Relaxed structures: BN

The amount of Zn in BN was varied, by putting it in place of one B atom in cells of 54, 32 and 16 atoms. In each cell the atoms and the lattice relaxed.

Zn substituting for B in BN (F-43m), 3.7% Zn, relaxed in PBE (Quantum ESPRESSO):
{"group": "F-43m", "cell": {"a": 10.985}, "sites": [["B", "16e", 0.1666, 0.1666, 0.3334], ["B", "16e", 0.1666, 0.1666, 0.6666], ["B", "24f", 0, 0, 0.3333], ["B", "48h", 0.0017, 0.1682, 0.1682], ["N", "4d", 0.25, 0.25, 0.75], ["N", "16e", "1/12", "1/12", "5/12"], ["N", "16e", 0.0958, 0.0958, 0.0958], ["N", "24g", 0.0833, 0.25, 0.25], ["N", "48h", 0.0831, 0.0831, 0.7499], ["Zn", "4a", 0, 0, 0]]}

Zn substituting for B in BN (F-43m), 6.25% Zn, spin-polarized, relaxed in PBE (Quantum ESPRESSO):
{"group": "I-43m", "cell": {"a": 7.372}, "sites": [["B", "6b", 0, 0, 0.5], ["B", "24g", 0.0043, 0.2532, 0.2532], ["N", "8c", 0.1448, 0.1448, 0.1448], ["N", "24g", 0.1215, 0.1215, 0.6253], ["Zn", "2a", 0, 0, 0]]}

Zn substituting for B in BN (F-43m), 12.5% Zn, spin-polarized, relaxed in PBE (Quantum ESPRESSO):
{"group": "F-43m", "cell": {"a": 7.509}, "sites": [["B", "4b", 0, 0, 0.5], ["B", "24g", 0.004, 0.25, 0.25], ["N", "16e", 0.1243, 0.1243, 0.6243], ["N", "16e", 0.1388, 0.1388, 0.1388], ["Zn", "4a", 0, 0, 0]]}
